Relaxed structures: MoSe2

In a sheet of MoSe2, every Se atom was replaced by S or Te. Each began in the structure of MoSe2, and the atoms and the in-plane lattice relaxed within its symmetry.

A sheet of MoSe2, relaxed in PBEsol (Quantum ESPRESSO):
3
Lattice="3.2653 0 0 -1.6327 2.8278 0 0 0 16.345" pbc="T T F"
Se 1.633 0.943 6.507
Mo 0 1.885 8.173
Se 1.633 0.943 9.838

A sheet of MoSe2, relaxed in r2SCAN+rVV10 (VASP):
3
Lattice="3.3078 0 0 -1.6539 2.8647 0 0 0 16.345" pbc="T T F"
Se 1.654 0.955 6.514
Mo 0 1.91 8.173
Se 1.654 0.955 9.832

A sheet of MoS2, held on the lattice of MoSe2, relaxed in PBEsol (Quantum ESPRESSO):
3
Lattice="3.2653 0 0 -1.6327 2.8279 0 0 0 16.345" pbc="T T F"
S 1.633 0.943 6.655
Mo 0 1.885 8.173
S 1.633 0.943 9.691
